Crystal record: Sr2SbNbO6 (Pmm2)

Sr2SbNbO6 was built from Pb2BiVO6 (Pmm2; itself made from PbTiO3 by substitution) by replacing Bi by Sb, then replacing V by Nb, then replacing Pb by Sr.

VASP relaxed the cell in rev-vdW-DF2, with PBE PAW potentials (O, Sr_sv, Nb_sv, Sb), a 520 eV cutoff, Gaussian smearing of 0.1 eV.

Computing times, on virtual CPUs of a shared server
Method | k-points | One run
rev-vdW-DF2 (VASP) | 8×4×6 | 3.3 min on 2 CPUs
One run is the wall time to compute the 10-atom cell from scratch, at fixed geometry with those k-points, plus any analysis of its bands, orbitals and charges, which differs between methods.

The cell's proportions changed by 28% as it relaxed. A machine-learned potential finds that this structure, once disturbed, distorts and gains at least 76 meV per atom. The density of states is a broadened average over interpolated bands, and can be 20% or more from the value at the Fermi level itself.

Property | rev-vdW-DF2
Formation energy (eV/atom) | −2.595
Volume per atom (Å³) | 14.44
Density of states at E_F (states/eV per atom) | 0.16

It has no band gap in rev-vdW-DF2, and the states at the Fermi level are mainly Nb d and O p.

{"space_group": "Pmm2 (No. 25)", "abc_angstrom": [4.165, 8.219, 4.218], "angles": [90, 90, 90], "sites": [["O", "2h", 0.5, 0.2327, 0.5215], ["O", "1a", 0, 0, 0.4519], ["O", "1c", 0.5, 0, 0.9752], ["O", "1b", 0, 0.5, 0.4673], ["O", "1d", 0.5, 0.5, 0.9518], ["Nb", "1c", 0.5, 0, 0.4423], ["Sr", "2g", 0, 0.2497, 0.9172], ["Sb", "1d", 0.5, 0.5, 0.4535]]}